Computed properties of Ti4NbRu5 (P4/mmm)

The starting structure is a calculated one from the Alexandria database (agm003638385).

Our DFT code relaxed the cell in r2SCAN, with our DFT code's soft PAW datasets, plane waves to 500 eV, Gaussian smearing of 0.1 eV. That geometry also served for the hybrid HSE06 (our DFT code). A copy was also relaxed with PBEsol (our DFT code) and the machine-learned potential MACE-MPA-0.

Computing times, on virtual CPUs of a shared AMD EPYC server
Method | k-points | One run
r2SCAN (our DFT code) | 10×10×2 | 42 s on 1 CPU
r2SCAN (VASP) | 10×10×2 | not given
PBEsol (our DFT code) | 10×10×2 | 32 s on 1 CPU
r2SCAN+SOC (our DFT code) | 10×10×2 | 58 s on 2 CPUs
r2SCAN-L (VASP) | 10×10×2 | not given
v2-sregTM (VASP) | 10×10×2 | not given
HSE06 (our DFT code) | 10×10×2 | 52 s on 6 CPUs
MACE-MPA-0 | n/a | under 1 s on 1 CPU
One run is the wall time to compute the 10-atom cell from scratch, at fixed geometry with those k-points, plus any analysis of its bands, orbitals and charges, which differs between methods.

HSE06 tends to make a metal's bands too wide and its moments too large, so a GGA is often nearer to measurement. The density of states is a broadened average over interpolated bands, and can be 20% or more from the value at the Fermi level itself.

Property | r2SCAN | HSE06 | PBEsol | MACE-MPA-0
Formation energy (eV/atom) | −0.733 | n/a | −0.649 | −0.656
Volume per atom (Å³) | 14.66 | n/a | 14.37 | 14.85
Bulk modulus (GPa) | n/a | n/a | 240 | 222
Density of states at E_F (states/eV per atom) | 0.37 | 0.26 | 0.40 | n/a
Shear modulus (GPa) | n/a | n/a | 108 | 79
Debye temperature from elasticity (K) | n/a | n/a | 471 | 406
Highest phonon at Γ (cm⁻¹) | n/a | n/a | 363 | 337

It has no band gap in r2SCAN, and the states at the Fermi level are mainly Ti d, Ru d and Nb d. It has none in HSE06 either.

At 0 K, PBEsol finds no imaginary vibration at the zone centre.

The crystal is tetragonal (P4/mmm). Its primitive cell in extended XYZ format, in Å:
10
Lattice="3.0734 0 0 0 3.0734 0 0 0 15.5188" pbc="T T T"
Ti 0 0 3.18
Ti 0 0 12.339
Ti 0 0 6.235
Ti 0 0 9.283
Nb 0 0 0
Ru 1.537 1.537 7.759
Ru 1.537 1.537 1.66
Ru 1.537 1.537 13.859
Ru 1.537 1.537 4.693
Ru 1.537 1.537 10.826